Computed properties of Sc5RhNi4 (P4/mmm)

This crystal was derived from Sc5RhPd4 (P4/mmm) by replacing Pd by Ni.

Method
r2SCAN: meta-GGA DFT (VASP), gave the structure
PBEsol: plane-wave DFT (Quantum ESPRESSO), relaxed for itself
SevenNet-l3i5: machine-learned potential, relaxed for itself

Computing times, on virtual CPUs of a shared Intel Xeon server
Method | k-points | One run
r2SCAN (VASP) | 11×11×2 | not given
PBEsol (Quantum ESPRESSO) | 11×11×2 | 7.2 min on 8 CPUs
OFR2 (VASP) | 11×11×2 | not given
SevenNet-l3i5 | n/a | under 1 s on 1 CPU
PBEsol+DMFT (w2dynamics) | 12×12×2 | not given
One run is the wall time to compute the 10-atom cell from scratch, at fixed geometry with those k-points, plus any analysis of its bands, orbitals and charges, which differs between methods. DMFT's k-points and times are for primitive cells, which can have fewer atoms, and one run covers its bands and all the iterations of its loop.

The properties listed below are for a state with no moment on Ni. The density of states is a broadened average over interpolated bands, and can be 20% or more from the value at the Fermi level itself.

Structure
The crystal is tetragonal (P4/mmm). Its primitive cell in POSCAR format:
Sc5RhNi4
1.0
0 0 3.1639
-3.1639 0 0
0 -15.8294 0
Sc Rh Ni
5 1 4
Direct
0 0 0
0 0 0.1986
0 0 0.8014
0 0 0.3969
0 0 0.6031
0.5 0.5 0.5
0.5 0.5 0.0997
0.5 0.5 0.9003
0.5 0.5 0.298
0.5 0.5 0.702

Stability
At 0 K, SevenNet-l3i5 finds no imaginary vibration in a supercell of 40 atoms.

Properties
Property | r2SCAN | PBEsol | SevenNet-l3i5
Formation energy (eV/atom) | −0.605 | −0.595 | −0.630
Volume per atom (Å³) | 15.85 | 15.40 | 16.07
Bulk modulus (GPa) | n/a | n/a | 114
Density of states at E_F (states/eV per atom) | 0.57 | 0.60 | n/a

It has no band gap in r2SCAN, and the states at the Fermi level are mainly Ni d and Sc d. Dynamical mean-field theory (PBEsol+DMFT in w2dynamics; U = 8.5 eV and J = 0.93 eV on Ni d; U = 4.5 eV and J = 0.67 eV on Rh d) describes the paramagnet at 600 K. Such results depend on U and J. The paramagnet is a Fermi liquid. It has a mass enhancement of 1.1 and no large unscreened d moment.